Magnetic moments of V5Cu4Ga4 (I4/m)

The starting structure is that of Nb5Cu4Si4 (I4/m), with Nb replaced by V, and Si replaced by Ga.

VASP relaxed the atoms and the lattice in PBE, with PBE PAW potentials (V_pv, Cu, Ga_d), a 520 eV cutoff, Gaussian smearing of 0.1 eV and 8×8×8 k-points along the computed cell's own vectors. The spins are collinear and spin–orbit coupling is left out, so no moment has an orbital part. An atom's moment is the part within a sphere round it, so the atoms' moments needn't add up to the cell's.

Computing times, on virtual CPUs of a shared Intel Xeon server
Method | k-points | Work | Runs | Total CPU time
PBE (VASP) | 8×8×8 | 1 cell of 13 atoms, relaxed | 17 | 30 h
A total includes any relaxation, mostly from another method's geometry, and further runs for band edges, spin states, other properties or references, whose cells and meshes can differ.

A machine-learned potential finds that the relaxed structure, once disturbed, distorts and gains about 60 meV per atom or more. The atoms moved far, or the cell changed much in shape, as it relaxed. So its bonds may not be those of the starting structure. The PBE formation energy is against the pure elements, each relaxed by the same method, and has no fitted corrections. In a test on known compounds, such values lay typically 0.05 eV per atom from measured enthalpies, and over 0.18 in one case of ten. It doesn't show whether the crystal is stable against other compounds.

The crystal is tetragonal, I4/m (No. 87), with a = 9.479 Å, c = 3.998 Å. These and the sites are of the conventional cell, and the computed one has 13 atoms.

Element | Site | Position | Spin moment in PBE (μB)
V | 2b | 0, 0, 1/2 | 0.00
V | 8h | 0.0470, 0.1762, 0 | 0.00
Cu | 8h | 0.4152, 0.1072, 0 | 0.00
Ga | 8h | 0.2591, 0.3609, 0 | 0.00

Property | Method and value
Net spin moment of the 13-atom cell | PBE gives 0.00 μB
Formation energy | PBE gives −0.035 eV/atom
Volume | PBE gives 13.82 Å³ per atom

In PBE the state given has no atom with a moment of 0.1 μB or more, and no gap or one of under 0.1 eV. Its spins started with sizes of 2.5 μB on V. The crystal was first relaxed from a start with parallel spins, and two other patterns of signs were then tried at that geometry. Both ended with much the same moments as the first. An order that wasn't tried may lie lower. The relaxation kept the symmetry of the atoms and their starting spins. Any distortions of under 0.02 Å were then averaged out.